Tetragonal HfZrIn from first principles

HfZrIn was built from HfZrSn (P4/nmm) by replacing Sn by In.

How was it computed?
r2SCAN: meta-GGA DFT, gave the structure
HSE06: hybrid DFT, relaxed for itself
PBEsol: plane-wave DFT, relaxed for itself
MACE-MPA-0: machine-learned potential, relaxed for itself

Computing times, on virtual CPUs of a shared Intel Xeon server
Method | k-points | One run
r2SCAN | 10×10×5 | 4.1 min on 1 CPU
PBEsol | 10×10×5 | 2 min on 1 CPU
r2SCAN+SOC | 10×10×5 | 5.5 min on 2 CPUs
HSE06 | 8×8×4 | 2.2 min on 6 CPUs
HSEsol | 8×8×4 | 3.5 min on 6 CPUs
MACE-MPA-0 | n/a | 1.5 s on 1 CPU
One run is the wall time to compute the 6-atom cell from scratch, at fixed geometry with those k-points, plus any analysis of its bands, orbitals and charges, which differs between methods.

HSE06 tends to make a metal's bands too wide and its moments too large, so a GGA is often nearer to measurement. The density of states is a broadened average over interpolated bands, and can be 20% or more from the value at the Fermi level itself.

Where are the atoms?
The crystal is tetragonal, P4/nmm (No. 129, origin choice 1), with a = 4.210 Å, c = 7.826 Å. Its sites are Zr 2c (1/2, 0, 0.332); In 2c (0, 1/2, 0.284); Hf 2a (0, 0, 0).

What does the calculation predict?
Property | r2SCAN | HSE06 | PBEsol | MACE-MPA-0
Formation energy (eV/atom) | −0.199 | −0.165 | −0.153 | −0.117
Volume per atom (Å³) | 23.12 | 23.22 | 22.36 | 23.28
Bulk modulus (GPa) | n/a | n/a | 101 | 96
Density of states at E_F (states/eV per atom) | 0.82 | 0.65 | 0.90 | n/a
Shear modulus (GPa) | n/a | n/a | 33 | 28
Debye temperature from elasticity (K) | n/a | n/a | 222 | 205
Highest phonon at Γ (cm⁻¹) | 179 | n/a | 185 | 158

It has no band gap in r2SCAN, and the states at the Fermi level are mainly Hf d and Zr d. It has none in HSE06 or HSEsol either.

What is known of its stability?
At 0 K, r2SCAN finds no imaginary vibration at the zone centre.